Relaxed structures: FePtPdCu

In FePtPdCu, every Fe atom was replaced by V, Co or Ru. Each began in the structure of FePtPdCu, and the atoms and the lattice relaxed within its symmetry.

FePtPdCu (F-43m), spin-polarized, unstable to distortion according to a learned potential, relaxed in PBEsol:
{"group": "F-43m", "cell": {"a": 5.972}, "sites": [["Cu", "4b", 0, 0, 0.5], ["Fe", "4a", 0, 0, 0], ["Pd", "4c", 0.25, 0.25, 0.25], ["Pt", "4d", 0.25, 0.25, 0.75]]}

FePtPdCu (F-43m), spin-polarized, unstable to distortion according to a learned potential, relaxed in r2SCAN+rVV10:
{"group": "F-43m", "cell": {"a": 5.993}, "sites": [["Cu", "4b", 0, 0, 0.5], ["Fe", "4a", 0, 0, 0], ["Pd", "4c", 0.25, 0.25, 0.25], ["Pt", "4d", 0.25, 0.25, 0.75]]}

VPtPdCu (F-43m), unstable to distortion according to a learned potential, relaxed in PBEsol:
{"group": "F-43m", "cell": {"a": 6.006}, "sites": [["Cu", "4b", 0, 0, 0.5], ["Pd", "4c", 0.25, 0.25, 0.25], ["Pt", "4d", 0.25, 0.25, 0.75], ["V", "4a", 0, 0, 0]]}

VPtPdCu (F-43m), unstable to distortion according to a learned potential, relaxed in r2SCAN+rVV10:
{"group": "F-43m", "cell": {"a": 6.017}, "sites": [["Cu", "4b", 0, 0, 0.5], ["Pd", "4c", 0.25, 0.25, 0.25], ["Pt", "4d", 0.25, 0.25, 0.75], ["V", "4a", 0, 0, 0]]}

CoPtPdCu (F-43m), spin-polarized, unstable to distortion according to a learned potential, relaxed in r2SCAN+rVV10:
{"group": "F-43m", "cell": {"a": 5.973}, "sites": [["Co", "4a", 0, 0, 0], ["Cu", "4b", 0, 0, 0.5], ["Pd", "4c", 0.25, 0.25, 0.25], ["Pt", "4d", 0.25, 0.25, 0.75]]}

RuPtPdCu (F-43m), spin-polarized, unstable to distortion according to a learned potential, relaxed in PBEsol:
{"group": "F-43m", "cell": {"a": 6.074}, "sites": [["Cu", "4b", 0, 0, 0.5], ["Pd", "4c", 0.25, 0.25, 0.25], ["Pt", "4d", 0.25, 0.25, 0.75], ["Ru", "4a", 0, 0, 0]]}

RuPtPdCu (F-43m), spin-polarized, unstable to distortion according to a learned potential, relaxed in r2SCAN+rVV10:
{"group": "F-43m", "cell": {"a": 6.118}, "sites": [["Cu", "4b", 0, 0, 0.5], ["Pd", "4c", 0.25, 0.25, 0.25], ["Pt", "4d", 0.25, 0.25, 0.75], ["Ru", "4a", 0, 0, 0]]}

RuPtPdCu (F-43m), held on the lattice of FePtPdCu, spin-polarized, relaxed in r2SCAN:
{"group": "F-43m", "cell": {"a": 6.017}, "sites": [["Cu", "4b", 0, 0, 0.5], ["Pd", "4c", 0.25, 0.25, 0.25], ["Pt", "4d", 0.25, 0.25, 0.75], ["Ru", "4a", 0, 0, 0]]}

RuPtPdCu (F-43m), held on the lattice of FePtPdCu, spin-polarized, relaxed in PBEsol:
{"group": "F-43m", "cell": {"a": 5.972}, "sites": [["Cu", "4b", 0, 0, 0.5], ["Pd", "4c", 0.25, 0.25, 0.25], ["Pt", "4d", 0.25, 0.25, 0.75], ["Ru", "4a", 0, 0, 0]]}

RuPtPdCu (F-43m), held on the lattice of FePtPdCu, spin-polarized, relaxed in r2SCAN+rVV10:
{"group": "F-43m", "cell": {"a": 5.993}, "sites": [["Cu", "4b", 0, 0, 0.5], ["Pd", "4c", 0.25, 0.25, 0.25], ["Pt", "4d", 0.25, 0.25, 0.75], ["Ru", "4a", 0, 0, 0]]}
